ZnCd3As4P4 (P1)

ZnCd3As4P4 was derived from CdAsP (I212121) by replacing 25% of the Cd by Zn in an ordered pattern.

We optimised the atoms and lattice with plane-wave HSE06 in our DFT code. For comparison we relaxed it with r2SCAN (our DFT code) and the machine-learned potential PET-MAD-S 1.6.

Computing times, on virtual CPUs of a shared AMD EPYC server
Method | k-points | One run
HSE06 (our DFT code) | 3×3×3 | 1.9 min on 2 CPUs
r2SCAN (our DFT code) | 5×5×5 | 2.2 min on 2 CPUs
r2SCAN+rVV10 (our DFT code) | 5×5×5 | 1.7 min on 2 CPUs
PET-MAD-S 1.6 | n/a | under 1 s on 1 CPU
One run is the wall time to compute the 12-atom cell from scratch, at fixed geometry with those k-points, plus any analysis of its bands, orbitals and charges, which differs between methods. Semilocal runs correct the energies, forces and stresses of HSE06 (our DFT code) for a coarse k-mesh, and a single run's time leaves them out.

The formation energy's elemental references include orthorhombic P. The HSE06 k-mesh is coarse, which can put its gap about 0.05 eV off.

Property | HSE06 | r2SCAN | PET-MAD-S 1.6
Band gap (eV) | 1.17 | 0.85 | n/a
Formation energy (eV/atom) | −0.152 | −0.149 | −0.130
Volume per atom (Å³) | 22.94 | 22.84 | 23.02
Bulk modulus (GPa) | n/a | n/a | 43

In HSE06 the gap is indirect. Local-orbital LDA in the program CP2K disagrees on the band gap, giving 0.46 eV. PBEsol in our DFT code disagrees on the band gap, giving 0.49 eV.

At 0 K, HSE06 finds no imaginary vibration at the zone centre. Its HSE06 energy of mixing from CdAsP and ZnAsP in the I212121 structure is +6 meV/atom.

data_ZnCd3As4P4
_symmetry_space_group_name_H-M 'P1'
_symmetry_Int_Tables_number 1
_cell_length_a 5.893
_cell_length_b 6.037
_cell_length_c 8.705
_cell_angle_alpha 109.17
_cell_angle_beta 106.12
_cell_angle_gamma 95.2
loop_
_atom_site_label
_atom_site_fract_x
_atom_site_fract_y
_atom_site_fract_z
P1 0.4399 0.5864 0.373
P2 0.9533 0.5724 0.8762
P3 0.5514 0.9244 0.127
P4 0.047 0.9167 0.6146
As1 0.6101 0.5653 0.1598
As2 0.0955 0.5567 0.6505
As3 0.1509 0.9317 0.102
As4 0.6508 0.9455 0.5946
Zn1 0.0689 0.7501 0.3206
Cd1 0.5686 0.7505 0.8171
Cd2 0.6738 0.2573 0.4319
Cd3 0.1898 0.2428 0.9327